Relaxed structures: Cd2Zn5Te7

Biaxial strain was applied to Cd2Zn5Te7 in the (0001) plane. Positive strain is tensile. Indices refer to the conventional cell of the ordered crystal (R3m). On the cubic axes of the simpler crystal in which Zn and Cd aren't told apart, (0001) is of the type {111}. The atoms and the rest of the lattice relaxed, so that the only stress is the imposed one.

Cd2Zn5Te7 (R3m), relaxed in PBEsol (VASP):
{"group": "R3m", "cell": {"a": 4.369, "c": 75.383}, "sites": [["Cd", "3a", 0, 0, 0.4989], ["Cd", "3a", 0, 0, 0.6426], ["Te", "3a", 0, 0, 0.0366], ["Te", "3a", 0, 0, 0.1805], ["Te", "3a", 0, 0, 0.3241], ["Te", "3a", 0, 0, 0.4619], ["Te", "3a", 0, 0, 0.6056], ["Te", "3a", 0, 0, 0.7492], ["Te", "3a", 0, 0, 0.8929], ["Zn", "3a", 0, 0, 0.0715], ["Zn", "3a", 0, 0, 0.2152], ["Zn", "3a", 0, 0, 0.3589], ["Zn", "3a", 0, 0, 0.7841], ["Zn", "3a", 0, 0, 0.9278]]}

Cd2Zn5Te7 (R3m), -0.5% biaxial strain in the (0001) plane, relaxed in r2SCAN (VASP):
{"group": "R3m", "cell": {"a": 4.381, "c": 76.283}, "sites": [["Cd", "3a", 0, 0, 0.4988], ["Cd", "3a", 0, 0, 0.6426], ["Te", "3a", 0, 0, 0.0368], ["Te", "3a", 0, 0, 0.1805], ["Te", "3a", 0, 0, 0.3244], ["Te", "3a", 0, 0, 0.4619], ["Te", "3a", 0, 0, 0.6056], ["Te", "3a", 0, 0, 0.7494], ["Te", "3a", 0, 0, 0.8929], ["Zn", "3a", 0, 0, 0.0715], ["Zn", "3a", 0, 0, 0.2151], ["Zn", "3a", 0, 0, 0.359], ["Zn", "3a", 0, 0, 0.784], ["Zn", "3a", 0, 0, 0.9276]]}

Cd2Zn5Te7 (R3m), -0.5% biaxial strain in the (0001) plane, relaxed in PBEsol (VASP):
{"group": "R3m", "cell": {"a": 4.347, "c": 75.638}, "sites": [["Cd", "3a", 0, 0, 0.4988], ["Cd", "3a", 0, 0, 0.6425], ["Te", "3a", 0, 0, 0.0367], ["Te", "3a", 0, 0, 0.1805], ["Te", "3a", 0, 0, 0.3242], ["Te", "3a", 0, 0, 0.4619], ["Te", "3a", 0, 0, 0.6056], ["Te", "3a", 0, 0, 0.7493], ["Te", "3a", 0, 0, 0.893], ["Zn", "3a", 0, 0, 0.0714], ["Zn", "3a", 0, 0, 0.2152], ["Zn", "3a", 0, 0, 0.3589], ["Zn", "3a", 0, 0, 0.7841], ["Zn", "3a", 0, 0, 0.9278]]}

Cd2Zn5Te7 (R3m), +0.5% biaxial strain in the (0001) plane, relaxed in r2SCAN (VASP):
{"group": "R3m", "cell": {"a": 4.425, "c": 75.805}, "sites": [["Cd", "3a", 0, 0, 0.4991], ["Cd", "3a", 0, 0, 0.6428], ["Te", "3a", 0, 0, 0.0366], ["Te", "3a", 0, 0, 0.1804], ["Te", "3a", 0, 0, 0.3241], ["Te", "3a", 0, 0, 0.4618], ["Te", "3a", 0, 0, 0.6055], ["Te", "3a", 0, 0, 0.7492], ["Te", "3a", 0, 0, 0.8929], ["Zn", "3a", 0, 0, 0.0715], ["Zn", "3a", 0, 0, 0.2153], ["Zn", "3a", 0, 0, 0.359], ["Zn", "3a", 0, 0, 0.7841], ["Zn", "3a", 0, 0, 0.9278]]}

Cd2Zn5Te7 (R3m), +0.5% biaxial strain in the (0001) plane, relaxed in PBEsol (VASP):
{"group": "R3m", "cell": {"a": 4.391, "c": 75.13}, "sites": [["Cd", "3a", 0, 0, 0.499], ["Cd", "3a", 0, 0, 0.6427], ["Te", "3a", 0, 0, 0.0365], ["Te", "3a", 0, 0, 0.1804], ["Te", "3a", 0, 0, 0.3241], ["Te", "3a", 0, 0, 0.4618], ["Te", "3a", 0, 0, 0.6055], ["Te", "3a", 0, 0, 0.7492], ["Te", "3a", 0, 0, 0.8929], ["Zn", "3a", 0, 0, 0.0715], ["Zn", "3a", 0, 0, 0.2153], ["Zn", "3a", 0, 0, 0.359], ["Zn", "3a", 0, 0, 0.7842], ["Zn", "3a", 0, 0, 0.9279]]}

Cd2Zn5Te7 (R3m), +1% biaxial strain in the (0001) plane, relaxed in r2SCAN (VASP):
{"group": "R3m", "cell": {"a": 4.447, "c": 75.571}, "sites": [["Cd", "3a", 0, 0, 0.4992], ["Cd", "3a", 0, 0, 0.6428], ["Te", "3a", 0, 0, 0.0365], ["Te", "3a", 0, 0, 0.1804], ["Te", "3a", 0, 0, 0.324], ["Te", "3a", 0, 0, 0.4618], ["Te", "3a", 0, 0, 0.6055], ["Te", "3a", 0, 0, 0.7491], ["Te", "3a", 0, 0, 0.8928], ["Zn", "3a", 0, 0, 0.0715], ["Zn", "3a", 0, 0, 0.2153], ["Zn", "3a", 0, 0, 0.359], ["Zn", "3a", 0, 0, 0.7842], ["Zn", "3a", 0, 0, 0.9279]]}

Cd2Zn5Te7 (R3m), +1% biaxial strain in the (0001) plane, relaxed in PBEsol (VASP):
{"group": "R3m", "cell": {"a": 4.412, "c": 74.88}, "sites": [["Cd", "3a", 0, 0, 0.3572], ["Cd", "3a", 0, 0, 0.5009], ["Te", "3a", 0, 0, 0.1072], ["Te", "3a", 0, 0, 0.2509], ["Te", "3a", 0, 0, 0.3945], ["Te", "3a", 0, 0, 0.5382], ["Te", "3a", 0, 0, 0.676], ["Te", "3a", 0, 0, 0.8197], ["Te", "3a", 0, 0, 0.9635], ["Zn", "3a", 0, 0, 0.0721], ["Zn", "3a", 0, 0, 0.2157], ["Zn", "3a", 0, 0, 0.641], ["Zn", "3a", 0, 0, 0.7847], ["Zn", "3a", 0, 0, 0.9284]]}

Cd2Zn5Te7 (R3m), +1% biaxial strain in the (0001) plane, other dimensions held, relaxed in r2SCAN (VASP):
{"group": "R3m", "cell": {"a": 4.447, "c": 76.034}, "sites": [["Cd", "3a", 0, 0, 0.4991], ["Cd", "3a", 0, 0, 0.6428], ["Te", "3a", 0, 0, 0.0365], ["Te", "3a", 0, 0, 0.1804], ["Te", "3a", 0, 0, 0.3241], ["Te", "3a", 0, 0, 0.4618], ["Te", "3a", 0, 0, 0.6055], ["Te", "3a", 0, 0, 0.7492], ["Te", "3a", 0, 0, 0.8929], ["Zn", "3a", 0, 0, 0.0715], ["Zn", "3a", 0, 0, 0.2153], ["Zn", "3a", 0, 0, 0.359], ["Zn", "3a", 0, 0, 0.7841], ["Zn", "3a", 0, 0, 0.9278]]}

Cd2Zn5Te7 (R3m), +1% biaxial strain in the (0001) plane, other dimensions held, relaxed in PBEsol (VASP):
{"group": "R3m", "cell": {"a": 4.412, "c": 75.383}, "sites": [["Cd", "3a", 0, 0, 0.3572], ["Cd", "3a", 0, 0, 0.5009], ["Te", "3a", 0, 0, 0.1072], ["Te", "3a", 0, 0, 0.2508], ["Te", "3a", 0, 0, 0.3945], ["Te", "3a", 0, 0, 0.5382], ["Te", "3a", 0, 0, 0.676], ["Te", "3a", 0, 0, 0.8197], ["Te", "3a", 0, 0, 0.9635], ["Zn", "3a", 0, 0, 0.0721], ["Zn", "3a", 0, 0, 0.2158], ["Zn", "3a", 0, 0, 0.641], ["Zn", "3a", 0, 0, 0.7847], ["Zn", "3a", 0, 0, 0.9285]]}
